Crystal record: Ag3GaTe4 (I-42m)

The starting structure is a calculated one from the Alexandria database (agm006085137).

Method
Our DFT code relaxed the cell in r2SCAN, with our DFT code's soft PAW datasets, plane waves to 500 eV, Gaussian smearing of 0.1 eV. A copy was also relaxed with the hybrid HSE06 (our DFT code), PBEsol (our DFT code) and the machine-learned potential PET-OMat-S.

Computing times, on virtual CPUs of a shared AMD EPYC server
Method | k-points | One run
r2SCAN (our DFT code) | 8×8×8 | 2.4 min on 1 CPU
PBEsol (our DFT code) | 8×8×8 | 1.7 min on 1 CPU
MS1 (VASP) | 8×8×8 | not given
r2SCAN+D3(BJ)-ATM (our DFT code) | 8×8×8 | 1.9 min on 1 CPU
HSE06 (our DFT code) | 7×7×7 | 56 s on 16 CPUs
PET-OMat-S | n/a | under 1 s on 1 CPU
One run is the wall time to compute the 8-atom cell from scratch, at fixed geometry with those k-points, plus any analysis of its bands, orbitals and charges, which differs between methods.

HSE06 tends to make a metal's bands too wide and its moments too large, so a GGA is often nearer to measurement. The density of states is a broadened average over interpolated bands, and can be 20% or more from the value at the Fermi level itself.

Structure
The crystal is tetragonal (I-42m). Its primitive cell in POSCAR format:
Ag3GaTe4
1.0
-3.1183 3.1183 6.337
3.1183 -3.1183 6.337
3.1183 3.1183 -6.337
Ga Ag Te
1 3 4
Direct
0.5 0.5 0
0 0 0
0.25 0.75 0.5
0.75 0.25 0.5
0.137 0.6209 0
0.3791 0.3791 0.5161
0.6209 0.137 0
0.863 0.863 0.4839

Stability
At 0 K, PBEsol finds no imaginary vibration at the zone centre.

Properties
Property | r2SCAN | HSE06 | PBEsol | PET-OMat-S
Formation energy (eV/atom) | −0.146 | −0.156 | −0.063 | −0.136
Volume per atom (Å³) | 30.81 | 30.98 | 29.77 | 31.61
Bulk modulus (GPa) | 47 | n/a | 51 | 40
Density of states at E_F (states/eV per atom) | 0.65 | 0.58 | 0.62 | n/a
Shear modulus (GPa) | 8 | n/a | 8 | 5
Highest phonon at Γ (cm⁻¹) | n/a | n/a | 196 | 181

It has no band gap in r2SCAN. It has none in HSE06 either.